Trigonal Hf3Zr3PtPd from first principles

Hf3Zr3PtPd was derived from Zr6PtPd (Pm-3) by making a 2 + 2 superlattice of Zr and Hf (111) planes.

Our DFT code relaxed the cell in r2SCAN, with our DFT code's soft PAW datasets, plane waves to 500 eV, Gaussian smearing of 0.1 eV. A copy was also relaxed with the hybrid HSE06 (our DFT code) and PBEsol (our DFT code).

Computing times, on virtual CPUs of a shared AMD EPYC server
Method | k-points | One run
r2SCAN (our DFT code) | 5×5×5 | 82 s on 2 CPUs
r2SCAN (VASP) | 5×5×5 | not given
PBEsol (our DFT code) | 5×5×5 | 1.8 min on 1 CPU
r2SCAN-L (VASP) | 5×5×5 | not given
HSE06 (our DFT code) | 5×5×5 | 58 s on 16 CPUs
HSE12s (our DFT code) | 5×5×5 | 66 s on 16 CPUs
One run is the wall time to compute the 16-atom cell from scratch, at fixed geometry with those k-points, plus any analysis of its bands, orbitals and charges, which differs between methods.

HSE06 tends to make a metal's bands too wide and its moments too large, so a GGA is often nearer to measurement. The density of states is a broadened average over interpolated bands, and can be 20% or more from the value at the Fermi level itself.

The crystal is trigonal (R-3). Its primitive cell in fractional coordinates:
a, b, c = 7.669, 7.669, 7.669 Å; α, β, γ = 119.87°, 60.13°, 119.87°
Hf 0.1353 0.1206 0.3663
Hf 0.8647 0.8794 0.6337
Hf 0.8794 0.6337 0.1353
Hf 0.1206 0.3663 0.8647
Hf 0.3663 0.8647 0.8794
Hf 0.6337 0.1353 0.1206
Zr 0.6159 0.6258 0.8855
Zr 0.3841 0.3742 0.1145
Zr 0.3742 0.1145 0.6159
Zr 0.6258 0.8855 0.3841
Zr 0.8855 0.3841 0.3742
Zr 0.1145 0.6159 0.6258
Pd 0 0 0
Pd 0.5 0.5 0.5
Pt 0.7546 0.2454 0.7546
Pt 0.2454 0.7546 0.2454

Formation energy (eV/atom): r2SCAN gives −0.439, HSE06 gives −0.448, PBEsol gives −0.444
Volume per atom (Å³): r2SCAN gives 19.99, HSE06 gives 20.06, PBEsol gives 19.39
Density of states within 0.4 eV of E_F (states/eV per atom): r2SCAN gives 0.98, HSE06 gives 0.75, PBEsol gives 1.05

It has no band gap in r2SCAN, and the states at the Fermi level are mainly Hf d and Zr d. It has none in HSE06 or HSE12s either.

At 0 K, the machine-learned potential PET-OMat-S finds no imaginary vibration at the zone centre.